Relaxed structures: RuSi

In RuSi, one Ru atom in 16 was replaced by Mn, Cu or Ag. All runs used one cell of 32 atoms, in which the atoms and the lattice relaxed.

RuSi (Pm-3m), relaxed in r2SCAN+rVV10:
{"group": "Pm-3m", "cell": {"a": 2.909}, "sites": [["Ru", "1a", 0, 0, 0], ["Si", "1b", 0.5, 0.5, 0.5]]}

RuSi (Pm-3m), relaxed in HSE12s:
{"group": "Pm-3m", "cell": {"a": 2.892}, "sites": [["Ru", "1a", 0, 0, 0], ["Si", "1b", 0.5, 0.5, 0.5]]}

Mn substituting for Ru in RuSi (Pm-3m), 1 in 16, relaxed in r2SCAN:
{"group": "Fm-3m", "cell": {"a": 11.616}, "sites": [["Mn", "4a", 0, 0, 0], ["Ru", "4b", 0, 0, 0.5], ["Ru", "8c", 0.25, 0.25, 0.25], ["Ru", "24d", 0, 0.25, 0.25], ["Ru", "24e", 0, 0, 0.2501], ["Si", "32f", 0.1217, 0.1217, 0.1217], ["Si", "32f", 0.1257, 0.1257, 0.3743]]}

Mn substituting for Ru in RuSi (Pm-3m), 1 in 16, relaxed in PBEsol:
{"group": "Fm-3m", "cell": {"a": 11.603}, "sites": [["Mn", "4a", 0, 0, 0], ["Ru", "4b", 0, 0, 0.5], ["Ru", "8c", 0.25, 0.25, 0.25], ["Ru", "24d", 0, 0.25, 0.25], ["Ru", "24e", 0, 0, 0.2503], ["Si", "32f", 0.1219, 0.1219, 0.1219], ["Si", "32f", 0.1257, 0.1257, 0.3743]]}

Mn substituting for Ru in RuSi (Pm-3m), 1 in 16, relaxed in r2SCAN+rVV10:
{"group": "Fm-3m", "cell": {"a": 11.596}, "sites": [["Mn", "4a", 0, 0, 0], ["Ru", "4b", 0, 0, 0.5], ["Ru", "8c", 0.25, 0.25, 0.25], ["Ru", "24d", 0, 0.25, 0.25], ["Ru", "24e", 0, 0, 0.2501], ["Si", "32f", 0.1217, 0.1217, 0.1217], ["Si", "32f", 0.1257, 0.1257, 0.3743]]}

Mn substituting for Ru in RuSi (Pm-3m), 1 in 16, relaxed in HSE06:
{"group": "Fm-3m", "cell": {"a": 11.568}, "sites": [["Mn", "4a", 0, 0, 0], ["Ru", "4b", 0, 0, 0.5], ["Ru", "8c", 0.25, 0.25, 0.25], ["Ru", "24d", 0, 0.25, 0.25], ["Ru", "24e", 0, 0, 0.2498], ["Si", "32f", 0.1216, 0.1216, 0.1216], ["Si", "32f", 0.1258, 0.1258, 0.3742]]}

Mn substituting for Ru in RuSi (Pm-3m), 1 in 16, relaxed in HSE12s:
{"group": "Fm-3m", "cell": {"a": 11.528}, "sites": [["Mn", "4a", 0, 0, 0], ["Ru", "4b", 0, 0, 0.5], ["Ru", "8c", 0.25, 0.25, 0.25], ["Ru", "24d", 0, 0.25, 0.25], ["Ru", "24e", 0, 0, 0.2497], ["Si", "32f", 0.1216, 0.1216, 0.1216], ["Si", "32f", 0.1258, 0.1258, 0.3742]]}

Cu substituting for Ru in RuSi (Pm-3m), 1 in 16, relaxed in r2SCAN:
{"group": "Fm-3m", "cell": {"a": 11.654}, "sites": [["Cu", "4a", 0, 0, 0], ["Ru", "4b", 0, 0, 0.5], ["Ru", "8c", 0.25, 0.25, 0.25], ["Ru", "24d", 0, 0.25, 0.25], ["Ru", "24e", 0, 0, 0.2497], ["Si", "32f", 0.1241, 0.1241, 0.1241], ["Si", "32f", 0.1251, 0.1251, 0.3749]]}

Cu substituting for Ru in RuSi (Pm-3m), 1 in 16, relaxed in PBEsol:
{"group": "Fm-3m", "cell": {"a": 11.643}, "sites": [["Cu", "4a", 0, 0, 0], ["Ru", "4b", 0, 0, 0.5], ["Ru", "8c", 0.25, 0.25, 0.25], ["Ru", "24d", 0, 0.25, 0.25], ["Ru", "24e", 0, 0, 0.2496], ["Si", "32f", 0.1244, 0.1244, 0.1244], ["Si", "32f", 0.1251, 0.1251, 0.3749]]}

Cu substituting for Ru in RuSi (Pm-3m), 1 in 16, relaxed in r2SCAN+rVV10:
{"group": "Fm-3m", "cell": {"a": 11.633}, "sites": [["Cu", "4a", 0, 0, 0], ["Ru", "4b", 0, 0, 0.5], ["Ru", "8c", 0.25, 0.25, 0.25], ["Ru", "24d", 0, 0.25, 0.25], ["Ru", "24e", 0, 0, 0.2497], ["Si", "32f", 0.1241, 0.1241, 0.1241], ["Si", "32f", 0.1251, 0.1251, 0.3749]]}

Cu substituting for Ru in RuSi (Pm-3m), 1 in 16, relaxed in HSE06:
{"group": "Fm-3m", "cell": {"a": 11.611}, "sites": [["Cu", "4a", 0, 0, 0], ["Ru", "4b", 0, 0, 0.5], ["Ru", "8c", 0.25, 0.25, 0.25], ["Ru", "24d", 0, 0.25, 0.25], ["Ru", "24e", 0, 0, 0.25], ["Si", "32f", 0.1244, 0.1244, 0.1244], ["Si", "32f", 0.1249, 0.1249, 0.3751]]}

Cu substituting for Ru in RuSi (Pm-3m), 1 in 16, relaxed in HSE12s:
{"group": "Fm-3m", "cell": {"a": 11.573}, "sites": [["Cu", "4a", 0, 0, 0], ["Ru", "4b", 0, 0, 0.5], ["Ru", "8c", 0.25, 0.25, 0.25], ["Ru", "24d", 0, 0.25, 0.25], ["Ru", "24e", 0, 0, 0.2501], ["Si", "32f", 0.1245, 0.1245, 0.1245], ["Si", "32f", 0.1248, 0.1248, 0.3752]]}

Ag substituting for Ru in RuSi (Pm-3m), 1 in 16, relaxed in r2SCAN:
{"group": "Fm-3m", "cell": {"a": 11.719}, "sites": [["Ag", "4a", 0, 0, 0], ["Ru", "4b", 0, 0, 0.5], ["Ru", "8c", 0.25, 0.25, 0.25], ["Ru", "24d", 0, 0.25, 0.25], ["Ru", "24e", 0, 0, 0.2512], ["Si", "32f", 0.1238, 0.1238, 0.3762], ["Si", "32f", 0.1281, 0.1281, 0.1281]]}

Ag substituting for Ru in RuSi (Pm-3m), 1 in 16, relaxed in PBEsol:
{"group": "Fm-3m", "cell": {"a": 11.701}, "sites": [["Ag", "4a", 0, 0, 0], ["Ru", "4b", 0, 0, 0.5], ["Ru", "8c", 0.25, 0.25, 0.25], ["Ru", "24d", 0, 0.25, 0.25], ["Ru", "24e", 0, 0, 0.2509], ["Si", "32f", 0.124, 0.124, 0.376], ["Si", "32f", 0.1281, 0.1281, 0.1281]]}

Ag substituting for Ru in RuSi (Pm-3m), 1 in 16, relaxed in r2SCAN+rVV10:
{"group": "Fm-3m", "cell": {"a": 11.696}, "sites": [["Ag", "4a", 0, 0, 0], ["Ru", "4b", 0, 0, 0.5], ["Ru", "8c", 0.25, 0.25, 0.25], ["Ru", "24d", 0, 0.25, 0.25], ["Ru", "24e", 0, 0, 0.2511], ["Si", "32f", 0.1239, 0.1239, 0.3761], ["Si", "32f", 0.128, 0.128, 0.128]]}

Ag substituting for Ru in RuSi (Pm-3m), 1 in 16, relaxed in HSE06:
{"group": "Fm-3m", "cell": {"a": 11.676}, "sites": [["Ag", "4a", 0, 0, 0], ["Ru", "4b", 0, 0, 0.5], ["Ru", "8c", 0.25, 0.25, 0.25], ["Ru", "24d", 0, 0.25, 0.25], ["Ru", "24e", 0, 0, 0.2516], ["Si", "32f", 0.1237, 0.1237, 0.3763], ["Si", "32f", 0.1283, 0.1283, 0.1283]]}

Ag substituting for Ru in RuSi (Pm-3m), 1 in 16, relaxed in HSE12s:
{"group": "Fm-3m", "cell": {"a": 11.638}, "sites": [["Ag", "4a", 0, 0, 0], ["Ru", "4b", 0, 0, 0.5], ["Ru", "8c", 0.25, 0.25, 0.25], ["Ru", "24d", 0, 0.25, 0.25], ["Ru", "24e", 0, 0, 0.252], ["Si", "32f", 0.1236, 0.1236, 0.3764], ["Si", "32f", 0.1284, 0.1284, 0.1284]]}
